Relaxed structures from a DFT study of P on S's site in HfS2 (P-3m1)

They can include metastable forms and reference structures, such as a clean host or a free molecule. Learned potentials proposed many of the starting structures, and made any amorphous part.

A periodic cell (Hf18PS35, charge +2, net moment 1 μB), relaxed in DD-RSH-CAM:
54
Lattice="10.8913 0 0 5.4457 9.4321 0 0 0 11.7602" pbc="T T T"
Hf 11.049 6.235 0.036
Hf 12.869 9.369 0.018
Hf 5.567 3.087 0.087
Hf 3.773 6.242 0.098
Hf 7.404 6.268 0.07
Hf 2.063 3.136 0.17
Hf 5.611 9.265 0.153
S 9.227 5.142 1.449
S 3.871 1.98 1.532
S 7.47 2.053 1.459
S 5.605 5.186 1.494
S 12.851 5.239 1.533
S 7.514 8.266 1.52
S 11.057 8.329 1.456
S 14.628 8.325 1.529
P 11.583 1.697 2.084
S 1.435 1.255 4.03
S 5.278 1.115 4.39
S 8.868 1.15 4.364
S 3.495 4.247 4.383
S 7.098 4.248 4.426
S 10.681 4.268 4.372
S 5.294 7.368 4.374
S 8.924 7.39 4.392
S 12.552 7.391 4.391
Hf 10.648 0.032 5.766
Hf 7.126 0.064 5.793
Hf 12.527 3.285 5.79
Hf 7.1 6.344 5.846
Hf 10.736 6.316 5.797
Hf 14.371 6.338 5.801
Hf 5.284 3.205 5.86
Hf 8.894 3.213 5.884
Hf 9.066 9.406 5.852
S 3.384 2.111 7.171
S 10.784 2.118 7.194
S 7.087 8.548 7.151
S 14.367 8.456 7.24
S 7.093 2.132 7.285
S 5.277 5.309 7.283
S 8.926 5.318 7.285
S 12.541 5.298 7.25
S 10.745 8.437 7.278
S 7.349 4.159 10.291
S 9.231 7.26 10.344
S 5.614 1.012 10.354
S 3.779 4.124 10.423
S 5.605 7.276 10.405
S 12.878 7.264 10.359
S 1.892 1.043 10.516
S 9.349 1.007 10.483
S 11.094 4.025 10.497
Hf 9.034 3.204 11.667
Hf 9.263 9.355 11.748

A periodic cell (Hf18PS35, charge +1), relaxed in DD-RSH-CAM:
54
Lattice="10.8913 0 0 5.4457 9.4321 0 0 0 11.7602" pbc="T T T"
Hf 3.811 6.21 0.035
Hf 9.267 9.34 0.005
Hf 12.891 9.343 0.049
Hf 2.046 3.058 0.134
Hf 5.609 3.06 0.07
Hf 7.441 6.214 0.062
Hf 11.075 6.2 0.061
Hf 5.659 9.303 0.115
Hf 9.196 3.093 0.293
S 3.859 1.965 1.51
S 5.614 5.165 1.48
S 12.901 5.196 1.495
S 7.499 8.281 1.508
S 11.069 8.305 1.47
S 14.673 8.272 1.488
S 7.372 1.966 1.557
S 9.253 5.243 1.562
P 11.264 1.877 1.863
S 1.22 1.391 3.833
S 3.506 4.274 4.342
S 5.287 7.368 4.333
S 5.249 1.117 4.408
S 8.79 1.197 4.353
S 7.083 4.272 4.423
S 10.611 4.336 4.362
S 8.922 7.433 4.417
S 12.53 7.416 4.4
Hf 10.656 0.086 5.636
Hf 12.491 3.279 5.657
Hf 7.133 0.081 5.816
Hf 5.26 3.221 5.846
Hf 10.735 6.324 5.827
Hf 7.083 6.373 5.834
Hf 14.361 6.357 5.782
Hf 8.866 3.238 5.898
Hf 9.094 9.406 5.914
S 10.789 2.133 7.134
S 3.333 2.154 7.125
S 7.039 8.592 7.105
S 12.543 5.274 7.206
S 14.397 8.49 7.192
S 7.067 2.164 7.295
S 5.259 5.332 7.268
S 8.896 5.344 7.297
S 10.757 8.448 7.331
S 1.964 0.984 10.416
S 5.645 0.974 10.361
S 3.815 4.082 10.392
S 9.262 7.227 10.359
S 5.65 7.252 10.385
S 12.876 7.254 10.357
S 9.338 1.055 10.541
S 11.039 3.991 10.547
S 7.524 4.058 10.479

A periodic cell (Hf18PS35, charge -1), relaxed in DD-RSH-CAM:
54
Lattice="10.8913 0 0 5.4457 9.4321 0 0 0 11.7602" pbc="T T T"
Hf 3.626 0.011 0.011
Hf 7.281 0.011 0.014
Hf 10.9 6.277 0.009
Hf 10.901 0.059 0.071
Hf 9.133 3.12 0.076
Hf 12.657 3.113 0.075
S 3.67 2.098 1.438
S 7.236 2.102 1.439
S 5.457 5.246 1.409
S 9.073 5.275 1.439
S 12.727 5.27 1.436
S 7.29 8.359 1.439
S 10.899 8.387 1.437
S 14.516 8.356 1.437
P 10.9 2.101 1.549
S 1.799 1.047 4.431
S 5.437 1.044 4.432
S 9.074 1.049 4.438
S 3.623 4.192 4.441
S 7.256 4.188 4.441
S 10.882 4.185 4.438
S 5.437 7.329 4.442
S 9.068 7.331 4.434
S 12.7 7.329 4.44
Hf 5.436 3.138 5.87
Hf 9.07 3.143 5.881
Hf 12.698 3.136 5.872
Hf 7.257 6.286 5.874
Hf 10.885 6.281 5.872
Hf 14.516 6.285 5.887
Hf 9.066 9.427 5.864
Hf 12.7 9.43 5.867
Hf 16.33 9.428 5.875
S 3.622 2.09 7.306
S 7.252 2.09 7.308
S 10.885 2.09 7.313
S 5.441 5.233 7.311
S 9.07 5.238 7.314
S 12.695 5.233 7.312
S 7.254 8.38 7.309
S 10.88 8.382 7.303
S 14.513 8.385 7.312
S 1.831 1.046 10.336
S 5.456 1.039 10.317
S 9.08 1.047 10.342
S 3.621 4.183 10.315
S 7.294 4.181 10.319
S 10.901 4.201 10.337
S 9.094 7.346 10.314
S 12.705 7.348 10.315
S 5.454 7.366 10.316
Hf 5.45 3.159 11.716
Hf 3.647 6.283 11.712
Hf 7.263 6.286 11.707

A periodic cell (Hf18PS35, net moment 1 μB), relaxed in DD-RSH-CAM:
54
Lattice="10.8913 0 0 5.4457 9.4321 0 0 0 11.7602" pbc="T T T"
Hf 7.265 0 0.021
Hf 5.451 3.145 0.002
Hf 9.061 3.164 0.029
Hf 7.268 6.291 0.003
Hf 10.9 6.285 0.004
Hf 5.457 9.407 0.025
S 3.641 2.096 1.435
S 7.245 2.098 1.447
S 5.45 5.242 1.435
S 12.717 5.246 1.436
S 7.29 8.377 1.449
S 10.897 8.387 1.438
S 14.519 8.368 1.446
P 10.897 2.098 1.494
S 9.083 5.268 1.45
S 9.081 1.05 4.428
S 1.801 1.051 4.425
S 5.441 1.051 4.433
S 3.626 4.188 4.442
S 7.256 4.187 4.443
S 10.888 4.175 4.427
S 5.44 7.333 4.443
S 9.067 7.332 4.435
S 12.708 7.331 4.435
Hf 3.625 -0.001 5.863
Hf 1.812 3.139 5.879
Hf 5.44 3.141 5.877
Hf 9.072 3.139 5.879
Hf 3.627 6.281 5.877
Hf 7.255 6.284 5.876
Hf 10.887 6.283 5.86
Hf 12.701 9.43 5.864
Hf 16.332 9.43 5.878
S 3.624 2.087 7.31
S 7.258 2.088 7.309
S 10.887 2.093 7.315
S 5.442 5.235 7.316
S 9.078 5.237 7.307
S 12.695 5.236 7.308
S 7.261 8.385 7.306
S 10.885 8.38 7.295
S 14.514 8.385 7.307
S 5.461 1.046 10.327
S 1.807 1.051 10.34
S 3.646 4.202 10.315
S 7.266 4.202 10.333
S 10.89 4.178 10.344
S 5.458 7.333 10.332
S 9.089 7.339 10.324
S 12.711 7.348 10.327
S 9.111 1.069 10.37
Hf 3.633 0.005 11.757
Hf 1.846 3.157 11.757
Hf 3.635 6.29 11.759

A periodic cell (Hf18PS35, charge +1, net moment 2 μB), relaxed in DD-RSH-CAM:
54
Lattice="10.8913 0 0 5.4457 9.4321 0 0 0 11.7602" pbc="T T T"
Hf 7.277 6.294 0.042
Hf 10.895 6.301 0.007
Hf 9.085 9.422 0.005
Hf 5.46 3.134 0.082
Hf 14.524 6.299 0.064
S 9.09 5.25 1.448
S 12.697 5.212 1.448
S 7.28 8.379 1.45
S 10.906 8.391 1.444
S 3.587 2.096 1.456
S 7.309 2.091 1.46
S 5.454 5.244 1.481
S 14.535 8.403 1.453
P 10.825 2.015 1.555
S 1.796 1.058 4.418
S 5.438 1.057 4.419
S 9.09 1.06 4.412
S 3.624 4.192 4.439
S 7.255 4.193 4.438
S 10.887 4.179 4.42
S 5.441 7.336 4.438
S 9.064 7.333 4.421
S 12.708 7.332 4.419
Hf 7.252 0 5.846
Hf 3.627 -0.001 5.852
Hf 5.44 3.146 5.873
Hf 9.07 3.149 5.879
Hf 12.702 3.147 5.882
Hf 7.255 6.289 5.873
Hf 10.886 6.29 5.851
Hf 14.517 6.289 5.874
Hf 16.335 9.43 5.879
S 3.623 2.086 7.307
S 7.26 2.085 7.304
S 10.885 2.096 7.316
S 5.439 5.24 7.317
S 9.081 5.245 7.308
S 12.691 5.246 7.308
S 7.263 8.391 7.307
S 10.888 8.388 7.288
S 14.508 8.396 7.303
S 1.801 1.06 10.34
S 5.455 1.074 10.35
S 3.668 4.197 10.33
S 7.216 4.205 10.332
S 10.897 4.177 10.332
S 5.448 7.266 10.32
S 9.081 7.336 10.326
S 12.732 7.331 10.338
S 9.123 1.071 10.355
Hf 1.891 3.196 11.691
Hf 9.023 3.209 11.713
Hf 5.47 9.336 11.707
Hf 12.71 9.427 11.753

A periodic cell (Hf18PS35, charge +2, atomic moments summing to 0.5 μB), relaxed in r2SCAN+rVV10:
54
Lattice="10.8913 0 0 5.4457 9.4321 0 0 0 11.7602" pbc="T T T"
Hf 10.751 6.185 0.036
Hf 8.94 9.335 0.036
Hf 5.362 3.041 0.064
Hf 8.863 3.08 0.148
Hf 7.153 6.198 0.09
Hf 14.417 6.226 0.069
Hf 16.191 9.24 0.15
S 12.589 5.099 1.442
S 7.053 1.942 1.51
S 3.465 2.03 1.456
S 5.32 5.138 1.476
S 8.952 5.188 1.52
S 14.294 8.237 1.504
S 7.175 8.274 1.52
S 10.756 8.286 1.453
P 10.253 1.699 2.079
S 9.442 1.282 4.024
S 5.576 1.139 4.399
S 1.989 1.185 4.385
S 3.759 4.29 4.426
S 7.371 4.298 4.391
S 11.073 4.308 4.386
S 5.575 7.416 4.389
S 9.198 7.434 4.407
S 12.824 7.437 4.403
Hf 0.21 0.082 5.79
Hf 3.73 0.108 5.811
Hf 5.575 3.247 5.847
Hf 9.227 3.321 5.789
Hf 3.764 6.391 5.845
Hf 7.377 6.385 5.81
Hf 11.01 6.36 5.806
Hf 7.228 0.008 5.878
Hf 1.971 3.259 5.888
S 7.474 2.156 7.162
S 10.975 2.167 7.205
S 9.209 5.332 7.249
S 14.659 8.578 7.159
S 3.771 2.179 7.286
S 5.575 5.34 7.282
S 12.829 5.356 7.284
S 7.384 8.494 7.255
S 11.002 8.473 7.297
S 5.299 0.965 10.345
S 3.567 4.127 10.277
S 7.146 4.089 10.41
S 5.324 7.246 10.412
S 8.942 7.243 10.357
S 12.577 7.219 10.351
S 1.575 0.968 10.488
S 9.014 0.988 10.499
S 10.725 3.988 10.49
Hf 1.897 3.165 11.649
Hf 12.533 9.311 11.739
